Cd2Pb4Sn6Te10SeS (P1)

Cd2Pb4Sn6Te10SeS was derived from MgPb2Sn3Te6 (C2/m) by replacing 16.7% of the Te by Se in an ordered pattern, then replacing Mg by Cd, then replacing 50% of the Se by S in an ordered pattern.

Method
The geometry is from PBEsol (GPAW, 550 eV cutoff). Values from the machine-learned potential PET-MAD-S 1.6 follow a separate relaxation.

Computing times, on virtual CPUs of a shared Intel Xeon server
Method | k-points | One run
PBEsol (GPAW) | 3×3×3 | 7.2 min on 8 CPUs
r2SCAN (VASP) | 3×3×3 | not given
HSE06 (VASP) | 2×2×2 | not given
PET-MAD-S 1.6 | n/a | under 1 s on 1 CPU
One run is the wall time to compute the 24-atom cell from scratch, at fixed geometry with those k-points, plus any analysis of its bands, orbitals and charges, which differs between methods.

The formation energy's elemental references include the S8 molecule.

Structure
The crystal is triclinic, P1 (No. 1), with a = 8.761 Å, b = 9.760 Å, c = 9.892 Å, α = 73.4°, β = 77.4°, γ = 63.4°. Its sites are Cd (0.005, 0.012, 0.956), (0.503, 0.008, 0.973); Sn (0.750, 0.504, 0.997), (0.251, 0.502, 0.997), (0.083, 0.162, 0.342), (0.584, 0.162, 0.342), (0.402, 0.854, 0.662), (0.913, 0.854, 0.663); S (0.046, 0.073, 0.672); Se (0.543, 0.076, 0.673); Te (0.455, 0.921, 0.334), (0.955, 0.920, 0.337), (0.786, 0.590, 0.676), (0.290, 0.581, 0.676), (0.711, 0.409, 0.335), (0.212, 0.408, 0.336), (0.129, 0.231, 0.014), (0.634, 0.231, 0.013), (0.366, 0.765, 0.999), (0.870, 0.764, 0.001); Pb (0.833, 0.668, 0.333), (0.332, 0.668, 0.332), (0.678, 0.319, 0.670), (0.168, 0.319, 0.669).

Properties
Method | Formation energy (eV/atom) | Volume per atom (Å³) | Bulk modulus (GPa)
PBEsol | −0.316 | 30.02 | n/a
PET-MAD-S 1.6 | −0.401 | 32.40 | 28

It has no band gap in PBEsol.

Stability
At 0 K, PET-MAD-S 1.6 finds no imaginary vibration in a supercell of 48 atoms.